Relaxed structures: OsCl4

Biaxial strain was applied to OsCl4 in the (001) plane. Positive strain is tensile. The atoms and the rest of the lattice relaxed, so that the only stress is the imposed one.

OsCl4 (Cmmm), spin-polarized, relaxed in HSE06+D3 (VASP):
{"group": "Cmmm", "cell": {"a": 8.071, "b": 8.72, "c": 3.585}, "sites": [["Cl", "4g", 0.221, 0.5, 0], ["Cl", "4j", 0, 0.1787, 0.5], ["Os", "2a", 0, 0, 0]]}

OsCl4 (Cmmm), spin-polarized, relaxed in r2SCAN+D3(BJ) (VASP):
{"group": "Cmmm", "cell": {"a": 7.937, "b": 8.258, "c": 3.587}, "sites": [["Cl", "4g", 0.215, 0.5, 0], ["Cl", "4j", 0, 0.1896, 0.5], ["Os", "2a", 0, 0, 0]]}

OsCl4 (Cmmm), spin-polarized, relaxed in BEEF-vdW (VASP):
{"group": "Cmmm", "cell": {"a": 8.25, "b": 8.851, "c": 3.64}, "sites": [["Cl", "4g", 0.2234, 0.5, 0], ["Cl", "4j", 0, 0.1787, 0.5], ["Os", "2a", 0, 0, 0]]}

OsCl4 (Cmmm), -1% biaxial strain in the (001) plane, spin-polarized, relaxed in HSE06+D3 (VASP):
{"group": "Cmmm", "cell": {"a": 7.996, "b": 8.629, "c": 3.589}, "sites": [["Cl", "4g", 0.2185, 0.5, 0], ["Cl", "4j", 0, 0.1803, 0.5], ["Os", "2a", 0, 0, 0]]}

OsCl4 (Cmmm), -1% biaxial strain in the (001) plane, spin-polarized, relaxed in rev-vdW-DF2 (VASP):
{"group": "Cmmm", "cell": {"a": 7.87, "b": 8.029, "c": 3.601}, "sites": [["Cl", "4g", 0.2112, 0.5, 0], ["Cl", "4j", 0, 0.1944, 0.5], ["Os", "2a", 0, 0, 0]]}

OsCl4 (Cmmm), -1% biaxial strain in the (001) plane, spin-polarized, relaxed in r2SCAN+D3(BJ) (VASP):
{"group": "Cmmm", "cell": {"a": 7.859, "b": 8.176, "c": 3.594}, "sites": [["Cl", "4g", 0.2124, 0.5, 0], ["Cl", "4j", 0, 0.1909, 0.5], ["Os", "2a", 0, 0, 0]]}

OsCl4 (Cmmm), -1% biaxial strain in the (001) plane, spin-polarized, relaxed in BEEF-vdW (VASP):
{"group": "Cmmm", "cell": {"a": 8.168, "b": 8.761, "c": 3.646}, "sites": [["Cl", "4g", 0.2209, 0.5, 0], ["Cl", "4j", 0, 0.1801, 0.5], ["Os", "2a", 0, 0, 0]]}

OsCl4 (Cmmm), +1% biaxial strain in the (001) plane, spin-polarized, relaxed in HSE06+D3 (VASP):
{"group": "Cmmm", "cell": {"a": 8.157, "b": 8.803, "c": 3.582}, "sites": [["Cl", "4g", 0.2238, 0.5, 0], ["Cl", "4j", 0, 0.1773, 0.5], ["Os", "2a", 0, 0, 0]]}

OsCl4 (Cmmm), +1% biaxial strain in the (001) plane, spin-polarized, relaxed in rev-vdW-DF2 (VASP):
{"group": "Cmmm", "cell": {"a": 8.029, "b": 8.191, "c": 3.585}, "sites": [["Cl", "4g", 0.2165, 0.5, 0], ["Cl", "4j", 0, 0.1919, 0.5], ["Os", "2a", 0, 0, 0]]}

OsCl4 (Cmmm), +1% biaxial strain in the (001) plane, spin-polarized, relaxed in r2SCAN+D3(BJ) (VASP):
{"group": "Cmmm", "cell": {"a": 8.017, "b": 8.341, "c": 3.58}, "sites": [["Cl", "4g", 0.2176, 0.5, 0], ["Cl", "4j", 0, 0.1882, 0.5], ["Os", "2a", 0, 0, 0]]}

OsCl4 (Cmmm), +1% biaxial strain in the (001) plane, spin-polarized, relaxed in BEEF-vdW (VASP):
{"group": "Cmmm", "cell": {"a": 8.333, "b": 8.938, "c": 3.634}, "sites": [["Cl", "4g", 0.226, 0.5, 0], ["Cl", "4j", 0, 0.1774, 0.5], ["Os", "2a", 0, 0, 0]]}

OsCl4 (Cmmm), +2% biaxial strain in the (001) plane, spin-polarized, relaxed in HSE06+D3 (VASP):
{"group": "Cmmm", "cell": {"a": 8.238, "b": 8.89, "c": 3.58}, "sites": [["Cl", "4g", 0.2265, 0.5, 0], ["Cl", "4j", 0, 0.1758, 0.5], ["Os", "2a", 0, 0, 0]]}

OsCl4 (Cmmm), +2% biaxial strain in the (001) plane, spin-polarized, relaxed in rev-vdW-DF2 (VASP):
{"group": "Cmmm", "cell": {"a": 8.108, "b": 8.273, "c": 3.579}, "sites": [["Cl", "4g", 0.2192, 0.5, 0], ["Cl", "4j", 0, 0.1905, 0.5], ["Os", "2a", 0, 0, 0]]}

OsCl4 (Cmmm), +2% biaxial strain in the (001) plane, spin-polarized, relaxed in r2SCAN+D3(BJ) (VASP):
{"group": "Cmmm", "cell": {"a": 8.097, "b": 8.423, "c": 3.574}, "sites": [["Cl", "4g", 0.2203, 0.5, 0], ["Cl", "4j", 0, 0.1869, 0.5], ["Os", "2a", 0, 0, 0]]}

OsCl4 (Cmmm), +2% biaxial strain in the (001) plane, spin-polarized, relaxed in BEEF-vdW (VASP):
{"group": "Cmmm", "cell": {"a": 8.415, "b": 9.027, "c": 3.629}, "sites": [["Cl", "4g", 0.2286, 0.5, 0], ["Cl", "4j", 0, 0.176, 0.5], ["Os", "2a", 0, 0, 0]]}

OsCl4 (Cmmm), +2% biaxial strain in the (001) plane, other dimensions held, spin-polarized, relaxed in HSE06+D3 (VASP):
{"group": "Cmmm", "cell": {"a": 8.238, "b": 8.89, "c": 3.585}, "sites": [["Cl", "4g", 0.2265, 0.5, 0], ["Cl", "4j", 0, 0.1756, 0.5], ["Os", "2a", 0, 0, 0]]}

OsCl4 (Cmmm), +2% biaxial strain in the (001) plane, other dimensions held, spin-polarized, relaxed in rev-vdW-DF2 (VASP):
{"group": "Cmmm", "cell": {"a": 8.108, "b": 8.273, "c": 3.593}, "sites": [["Cl", "4g", 0.2192, 0.5, 0], ["Cl", "4j", 0, 0.1899, 0.5], ["Os", "2a", 0, 0, 0]]}

OsCl4 (Cmmm), +2% biaxial strain in the (001) plane, other dimensions held, spin-polarized, relaxed in r2SCAN+D3(BJ) (VASP):
{"group": "Cmmm", "cell": {"a": 8.097, "b": 8.423, "c": 3.586}, "sites": [["Cl", "4g", 0.2203, 0.5, 0], ["Cl", "4j", 0, 0.1864, 0.5], ["Os", "2a", 0, 0, 0]]}

OsCl4 (Cmmm), +2% biaxial strain in the (001) plane, other dimensions held, spin-polarized, relaxed in BEEF-vdW (VASP):
{"group": "Cmmm", "cell": {"a": 8.415, "b": 9.027, "c": 3.64}, "sites": [["Cl", "4g", 0.2286, 0.5, 0], ["Cl", "4j", 0, 0.1757, 0.5], ["Os", "2a", 0, 0, 0]]}
